Relaxed structures: HfRuIrAl

In HfRuIrAl, every Ir atom was replaced by Co or Rh. Each began in the structure of HfRuIrAl, and the atoms and the lattice relaxed within its symmetry.

HfRuIrAl (F-43m), relaxed in PBEsol (VASP):
{"group": "F-43m", "cell": {"a": 6.217}, "sites": [["Al", "4b", 0, 0, 0.5], ["Hf", "4a", 0, 0, 0], ["Ir", "4d", 0.25, 0.25, 0.75], ["Ru", "4c", 0.25, 0.25, 0.25]]}

HfRuIrAl (F-43m), relaxed in LDA (GPAW):
{"group": "F-43m", "cell": {"a": 6.18}, "sites": [["Al", "4b", 0, 0, 0.5], ["Hf", "4a", 0, 0, 0], ["Ir", "4d", 0.25, 0.25, 0.75], ["Ru", "4c", 0.25, 0.25, 0.25]]}

HfRuIrAl (F-43m), relaxed in LAK (VASP):
{"group": "F-43m", "cell": {"a": 6.295}, "sites": [["Al", "4b", 0, 0, 0.5], ["Hf", "4a", 0, 0, 0], ["Ir", "4d", 0.25, 0.25, 0.75], ["Ru", "4c", 0.25, 0.25, 0.25]]}

HfRuCoAl (F-43m), relaxed in LDA (GPAW):
{"group": "F-43m", "cell": {"a": 6.038}, "sites": [["Al", "4b", 0, 0, 0.5], ["Co", "4d", 0.25, 0.25, 0.75], ["Hf", "4a", 0, 0, 0], ["Ru", "4c", 0.25, 0.25, 0.25]]}

HfRuCoAl (F-43m), relaxed in LAK (VASP):
{"group": "F-43m", "cell": {"a": 6.174}, "sites": [["Al", "4b", 0, 0, 0.5], ["Co", "4d", 0.25, 0.25, 0.75], ["Hf", "4a", 0, 0, 0], ["Ru", "4c", 0.25, 0.25, 0.25]]}

HfRuRhAl (F-43m), relaxed in PBEsol (VASP):
{"group": "F-43m", "cell": {"a": 6.199}, "sites": [["Al", "4b", 0, 0, 0.5], ["Hf", "4a", 0, 0, 0], ["Rh", "4d", 0.25, 0.25, 0.75], ["Ru", "4c", 0.25, 0.25, 0.25]]}

HfRuRhAl (F-43m), relaxed in LDA (GPAW):
{"group": "F-43m", "cell": {"a": 6.165}, "sites": [["Al", "4b", 0, 0, 0.5], ["Hf", "4a", 0, 0, 0], ["Rh", "4d", 0.25, 0.25, 0.75], ["Ru", "4c", 0.25, 0.25, 0.25]]}

HfRuRhAl (F-43m), relaxed in LAK (VASP):
{"group": "F-43m", "cell": {"a": 6.295}, "sites": [["Al", "4b", 0, 0, 0.5], ["Hf", "4a", 0, 0, 0], ["Rh", "4d", 0.25, 0.25, 0.75], ["Ru", "4c", 0.25, 0.25, 0.25]]}

HfRuCoAl (F-43m), held on the lattice of HfRuIrAl, spin-polarized, relaxed in r2SCAN (VASP):
{"group": "F-43m", "cell": {"a": 6.242}, "sites": [["Al", "4b", 0, 0, 0.5], ["Co", "4d", 0.25, 0.25, 0.75], ["Hf", "4a", 0, 0, 0], ["Ru", "4c", 0.25, 0.25, 0.25]]}

HfRuCoAl (F-43m), held on the lattice of HfRuIrAl, spin-polarized, relaxed in PBEsol (VASP):
{"group": "F-43m", "cell": {"a": 6.217}, "sites": [["Al", "4b", 0, 0, 0.5], ["Co", "4d", 0.25, 0.25, 0.75], ["Hf", "4a", 0, 0, 0], ["Ru", "4c", 0.25, 0.25, 0.25]]}

HfRuCoAl (F-43m), held on the lattice of HfRuIrAl, spin-polarized, relaxed in LDA (GPAW):
{"group": "F-43m", "cell": {"a": 6.18}, "sites": [["Al", "4b", 0, 0, 0.5], ["Co", "4d", 0.25, 0.25, 0.75], ["Hf", "4a", 0, 0, 0], ["Ru", "4c", 0.25, 0.25, 0.25]]}

HfRuCoAl (F-43m), held on the lattice of HfRuIrAl, spin-polarized, relaxed in LAK (VASP):
{"group": "F-43m", "cell": {"a": 6.295}, "sites": [["Al", "4b", 0, 0, 0.5], ["Co", "4d", 0.25, 0.25, 0.75], ["Hf", "4a", 0, 0, 0], ["Ru", "4c", 0.25, 0.25, 0.25]]}
